Relaxed structures: NbMoSi2C4

In NbMoSi2C4, every Nb atom was replaced by Ti, Cr, Zr or Ta. Each began in the structure of NbMoSi2C4, and the atoms and the lattice relaxed within its symmetry.

NbMoSi2C4 (P3m1), relaxed in PBEsol (GPAW):
{"group": "P3m1", "cell": {"a": 3.161, "c": 21.816}, "sites": [["C", "1a", 0, 0, 0.3834], ["C", "1a", 0, 0, 0.8818], ["C", "1b", "1/3", "2/3", 0.0159], ["C", "1b", "1/3", "2/3", 0.2444], ["C", "1b", "1/3", "2/3", 0.4969], ["C", "1b", "1/3", "2/3", 0.7466], ["C", "1c", "2/3", "1/3", 0.1295], ["C", "1c", "2/3", "1/3", 0.6117], ["Mo", "1a", 0, 0, 0.9714], ["Mo", "1c", "2/3", "1/3", 0.7087], ["Nb", "1b", "1/3", "2/3", 0.3423], ["Nb", "1b", "1/3", "2/3", 0.8429], ["Si", "1a", 0, 0, 0.4702], ["Si", "1b", "1/3", "2/3", 0.1024], ["Si", "1b", "1/3", "2/3", 0.586], ["Si", "1c", "2/3", "1/3", 0.2177]]}

TaMoSi2C4 (P3m1), relaxed in PBEsol (GPAW):
{"group": "P3m1", "cell": {"a": 3.166, "c": 21.815}, "sites": [["C", "1a", 0, 0, 0.3834], ["C", "1a", 0, 0, 0.8815], ["C", "1b", "1/3", "2/3", 0.016], ["C", "1b", "1/3", "2/3", 0.2445], ["C", "1b", "1/3", "2/3", 0.4969], ["C", "1b", "1/3", "2/3", 0.7464], ["C", "1c", "2/3", "1/3", 0.1297], ["C", "1c", "2/3", "1/3", 0.6117], ["Mo", "1a", 0, 0, 0.9718], ["Mo", "1c", "2/3", "1/3", 0.7087], ["Si", "1a", 0, 0, 0.4703], ["Si", "1b", "1/3", "2/3", 0.1025], ["Si", "1b", "1/3", "2/3", 0.586], ["Si", "1c", "2/3", "1/3", 0.2178], ["Ta", "1b", "1/3", "2/3", 0.3424], ["Ta", "1b", "1/3", "2/3", 0.8423]]}

CrMoSi2C4 (P3m1), held on the lattice of NbMoSi2C4, spin-polarized, relaxed in PBEsol (GPAW):
{"group": "P3m1", "cell": {"a": 3.161, "c": 21.816}, "sites": [["C", "1a", 0, 0, 0.3767], ["C", "1a", 0, 0, 0.8706], ["C", "1b", "1/3", "2/3", 0.0115], ["C", "1b", "1/3", "2/3", 0.2489], ["C", "1b", "1/3", "2/3", 0.4961], ["C", "1b", "1/3", "2/3", 0.7554], ["C", "1c", "2/3", "1/3", 0.1297], ["C", "1c", "2/3", "1/3", 0.6164], ["Cr", "1b", "1/3", "2/3", 0.3435], ["Cr", "1b", "1/3", "2/3", 0.8477], ["Mo", "1a", 0, 0, 0.9638], ["Mo", "1c", "2/3", "1/3", 0.7155], ["Si", "1a", 0, 0, 0.4666], ["Si", "1b", "1/3", "2/3", 0.1011], ["Si", "1b", "1/3", "2/3", 0.5872], ["Si", "1c", "2/3", "1/3", 0.2213]]}
